Relaxed structures: LaYCu2

In LaYCu2, one Cu atom in 16 was replaced by Co, Ni or Au. All runs used one cell of 32 atoms, in which the atoms and the lattice relaxed.

LaYCu2 (Fm-3m), relaxed in PBEsol:
{"group": "Fm-3m", "cell": {"a": 7.028}, "sites": [["Cu", "8c", 0.25, 0.25, 0.25], ["La", "4a", 0, 0, 0], ["Y", "4b", 0, 0, 0.5]]}

LaYCu2 (Fm-3m), relaxed in r2SCAN+rVV10+SOC:
{"group": "Fm-3m", "cell": {"a": 7.084}, "sites": [["Cu", "8c", 0.25, 0.25, 0.25], ["La", "4a", 0, 0, 0], ["Y", "4b", 0, 0, 0.5]]}

LaYCu2 (Fm-3m), relaxed in HSE06:
{"group": "Fm-3m", "cell": {"a": 7.188}, "sites": [["Cu", "8c", 0.25, 0.25, 0.25], ["La", "4a", 0, 0, 0], ["Y", "4b", 0, 0, 0.5]]}

Co substituting for Cu in LaYCu2 (Fm-3m), 1 in 16, relaxed in r2SCAN:
{"group": "F-43m", "cell": {"a": 14.212}, "sites": [["Co", "4a", 0, 0, 0], ["Cu", "4b", 0, 0, 0.5], ["Cu", "4c", 0.25, 0.25, 0.25], ["Cu", "4d", 0.25, 0.25, 0.75], ["Cu", "24f", 0, 0, 0.2531], ["Cu", "24g", 0, 0.25, 0.25], ["La", "16e", 0.1218, 0.1218, 0.1218], ["La", "16e", 0.1255, 0.1255, 0.6255], ["Y", "16e", 0.1221, 0.1221, 0.878], ["Y", "16e", 0.1267, 0.1267, 0.3733]]}

Co substituting for Cu in LaYCu2 (Fm-3m), 1 in 16, relaxed in PBEsol:
{"group": "F-43m", "cell": {"a": 14.021}, "sites": [["Co", "4a", 0, 0, 0], ["Cu", "4b", 0, 0, 0.5], ["Cu", "4c", 0.25, 0.25, 0.25], ["Cu", "4d", 0.25, 0.25, 0.75], ["Cu", "24f", 0, 0, 0.2546], ["Cu", "24g", 0.0002, 0.25, 0.25], ["La", "16e", 0.1212, 0.1212, 0.1212], ["La", "16e", 0.1255, 0.1255, 0.6255], ["Y", "16e", 0.1222, 0.1222, 0.8778], ["Y", "16e", 0.127, 0.127, 0.373]]}

Co substituting for Cu in LaYCu2 (Fm-3m), 1 in 16, relaxed in r2SCAN+rVV10+SOC:
{"group": "F-43m", "cell": {"a": 14.133}, "sites": [["Co", "4a", 0, 0, 0], ["Cu", "4b", 0, 0, 0.5], ["Cu", "4c", 0.25, 0.25, 0.25], ["Cu", "4d", 0.25, 0.25, 0.75], ["Cu", "24f", 0, 0, 0.2532], ["Cu", "24g", 0, 0.25, 0.75], ["La", "16e", 0.1218, 0.1218, 0.1218], ["La", "16e", 0.1255, 0.1255, 0.6255], ["Y", "16e", 0.1222, 0.1222, 0.8778], ["Y", "16e", 0.1267, 0.1267, 0.3733]]}

Co substituting for Cu in LaYCu2 (Fm-3m), 1 in 16, relaxed in HSE06:
{"group": "F-43m", "cell": {"a": 14.341}, "sites": [["Co", "4a", 0, 0, 0], ["Cu", "4b", 0, 0, 0.5], ["Cu", "4c", 0.25, 0.25, 0.25], ["Cu", "4d", 0.25, 0.25, 0.75], ["Cu", "24f", 0, 0, 0.2526], ["Cu", "24g", 0.0003, 0.25, 0.25], ["La", "16e", 0.1224, 0.1224, 0.1224], ["La", "16e", 0.1263, 0.1263, 0.6263], ["Y", "16e", 0.1202, 0.1202, 0.8798], ["Y", "16e", 0.126, 0.126, 0.374]]}

Ni substituting for Cu in LaYCu2 (Fm-3m), 1 in 16, relaxed in r2SCAN:
{"group": "F-43m", "cell": {"a": 14.224}, "sites": [["Cu", "4b", 0, 0, 0.5], ["Cu", "4c", 0.25, 0.25, 0.25], ["Cu", "4d", 0.25, 0.25, 0.75], ["Cu", "24f", 0, 0, 0.2525], ["Cu", "24g", 0.0001, 0.25, 0.25], ["La", "16e", 0.1231, 0.1231, 0.1231], ["La", "16e", 0.1254, 0.1254, 0.6254], ["Ni", "4a", 0, 0, 0], ["Y", "16e", 0.123, 0.123, 0.877], ["Y", "16e", 0.1258, 0.1258, 0.3742]]}

Ni substituting for Cu in LaYCu2 (Fm-3m), 1 in 16, relaxed in PBEsol:
{"group": "F-43m", "cell": {"a": 14.034}, "sites": [["Cu", "4b", 0, 0, 0.5], ["Cu", "4c", 0.25, 0.25, 0.25], ["Cu", "4d", 0.25, 0.25, 0.75], ["Cu", "24f", 0, 0, 0.2531], ["Cu", "24g", 0.0002, 0.25, 0.25], ["La", "16e", 0.123, 0.123, 0.123], ["La", "16e", 0.1254, 0.1254, 0.6254], ["Ni", "4a", 0, 0, 0], ["Y", "16e", 0.1231, 0.1231, 0.8769], ["Y", "16e", 0.1259, 0.1259, 0.3741]]}

Ni substituting for Cu in LaYCu2 (Fm-3m), 1 in 16, relaxed in r2SCAN+rVV10+SOC:
{"group": "F-43m", "cell": {"a": 14.145}, "sites": [["Cu", "4b", 0, 0, 0.5], ["Cu", "4c", 0.25, 0.25, 0.25], ["Cu", "4d", 0.25, 0.25, 0.75], ["Cu", "24f", 0, 0, 0.2526], ["Cu", "24g", 0.0001, 0.25, 0.25], ["La", "16e", 0.1231, 0.1231, 0.1231], ["La", "16e", 0.1254, 0.1254, 0.6254], ["Ni", "4a", 0, 0, 0], ["Y", "16e", 0.1231, 0.1231, 0.8769], ["Y", "16e", 0.1259, 0.1259, 0.3741]]}

Ni substituting for Cu in LaYCu2 (Fm-3m), 1 in 16, relaxed in HSE06:
{"group": "F-43m", "cell": {"a": 14.352}, "sites": [["Cu", "4b", 0, 0, 0.5], ["Cu", "4c", 0.25, 0.25, 0.25], ["Cu", "4d", 0.25, 0.25, 0.75], ["Cu", "24f", 0, 0, 0.2527], ["Cu", "24g", 0.0002, 0.25, 0.25], ["La", "16e", 0.123, 0.123, 0.123], ["La", "16e", 0.1256, 0.1256, 0.6256], ["Ni", "4a", 0, 0, 0], ["Y", "16e", 0.1223, 0.1223, 0.8777], ["Y", "16e", 0.1257, 0.1257, 0.3743]]}

Au substituting for Cu in LaYCu2 (Fm-3m), 1 in 16, relaxed in r2SCAN:
{"group": "F-43m", "cell": {"a": 14.283}, "sites": [["Au", "4a", 0, 0, 0], ["Cu", "4b", 0, 0, 0.5], ["Cu", "4c", 0.25, 0.25, 0.25], ["Cu", "4d", 0.25, 0.25, 0.75], ["Cu", "24f", 0, 0, 0.2518], ["Cu", "24g", 0.0009, 0.25, 0.75], ["La", "16e", 0.1252, 0.1252, 0.6252], ["La", "16e", 0.1273, 0.1273, 0.1273], ["Y", "16e", 0.1241, 0.1241, 0.3759], ["Y", "16e", 0.1255, 0.1255, 0.8745]]}

Au substituting for Cu in LaYCu2 (Fm-3m), 1 in 16, relaxed in PBEsol:
{"group": "F-43m", "cell": {"a": 14.095}, "sites": [["Au", "4a", 0, 0, 0], ["Cu", "4b", 0, 0, 0.5], ["Cu", "4c", 0.25, 0.25, 0.25], ["Cu", "4d", 0.25, 0.25, 0.75], ["Cu", "24f", 0, 0, 0.2513], ["Cu", "24g", 0.0011, 0.25, 0.75], ["La", "16e", 0.1249, 0.1249, 0.6249], ["La", "16e", 0.1273, 0.1273, 0.1273], ["Y", "16e", 0.1241, 0.1241, 0.3759], ["Y", "16e", 0.1258, 0.1258, 0.8742]]}

Au substituting for Cu in LaYCu2 (Fm-3m), 1 in 16, relaxed in r2SCAN+rVV10+SOC:
{"group": "F-43m", "cell": {"a": 14.204}, "sites": [["Au", "4a", 0, 0, 0], ["Cu", "4b", 0, 0, 0.5], ["Cu", "4c", 0.25, 0.25, 0.25], ["Cu", "4d", 0.25, 0.25, 0.75], ["Cu", "24f", 0, 0, 0.2519], ["Cu", "24g", 0.001, 0.25, 0.75], ["La", "16e", 0.1252, 0.1252, 0.6252], ["La", "16e", 0.1272, 0.1272, 0.1272], ["Y", "16e", 0.1241, 0.1241, 0.3759], ["Y", "16e", 0.1253, 0.1253, 0.8747]]}

Au substituting for Cu in LaYCu2 (Fm-3m), 1 in 16, relaxed in HSE06:
{"group": "F-43m", "cell": {"a": 14.407}, "sites": [["Au", "4a", 0, 0, 0], ["Cu", "4b", 0, 0, 0.5], ["Cu", "4c", 0.25, 0.25, 0.25], ["Cu", "4d", 0.25, 0.25, 0.75], ["Cu", "24f", 0, 0, 0.2517], ["Cu", "24g", 0.0009, 0.25, 0.75], ["La", "16e", 0.1253, 0.1253, 0.6253], ["La", "16e", 0.1268, 0.1268, 0.1268], ["Y", "16e", 0.1243, 0.1243, 0.3757], ["Y", "16e", 0.125, 0.125, 0.875]]}
